Crystal record: Sr2Pd (I4/mmm)

Sr2Pd was derived from Sr2Au (I4/mmm) by replacing Au by Pd.

Structure relaxed by r2SCAN in our DFT code. Relaxed separately: the hybrid HSE06 (our DFT code).

Computing times, on virtual CPUs of a shared AMD EPYC server
Method | k-points | One run
r2SCAN (our DFT code) | 9×9×9 | 32 s on 1 CPU
r2SCAN+SOC (our DFT code) | 9×9×9 | 86 s on 1 CPU
rMS-RPBEl (VASP) | 9×9×9 | not given
HSE06 (our DFT code) | 7×7×7 | 55 s on 4 CPUs
One run is the wall time to compute the 3-atom cell from scratch, at fixed geometry with those k-points, plus any analysis of its bands, orbitals and charges, which differs between methods.

The plasma energy is the unscreened one, from the bands' slopes on the Fermi surface, which was sampled on a fine grid of its own, and not on the k-mesh. It is not the plasmon's energy, which is shifted by transitions between bands. Among metals that have been measured, Drude fits to optical data mostly come within 10% of such values for simple and noble metals. They are up to about 40% lower for transition metals and their compounds, and lower still for strongly correlated ones. The mean over directions is a root mean square. The resistivity is only the part that phonons cause in a perfect, ordered crystal, by the Boltzmann equation with harmonic phonons and no thermal expansion. In tests, half of 74 compounds measured 1.1 to 2 times r2SCAN's value, or 1.2 to 2.1 times PBEsol's, in part from their defects. A quarter measured more, carbides often several times as much, and a few about a third less than was computed. The mean over directions is the inverse of the mean conductivity, and is near a polycrystal's value. HSE06 tends to make a metal's bands too wide and its moments too large, so a GGA is often nearer to measurement.

The crystal is tetragonal (I4/mmm). Its primitive cell in fractional coordinates:
a, b, c = 3.808, 3.808, 7.672 Å; α, β, γ = 104.37°, 104.37°, 90°
Sr 0.6237 0.6237 0.2475
Sr 0.3763 0.3763 0.7525
Pd 0 0 0

Property | Method and value
Formation energy (eV/atom) | r2SCAN gives −0.400, HSE06 gives −0.449
Volume per atom (Å³) | r2SCAN gives 34.73, HSE06 gives 35.64
Resistivity from phonons at 300 K (mean over directions), in μΩ cm | r2SCAN gives 19.7
Drude plasma energy (mean over directions), in eV | r2SCAN gives 3.22

It has no band gap in r2SCAN. It has none in HSE06 either. LDA in the program GPAW disagrees on the volume per atom, giving 31.52 Å³.

At 0 K, r2SCAN finds no imaginary vibration in a supercell of 192 atoms.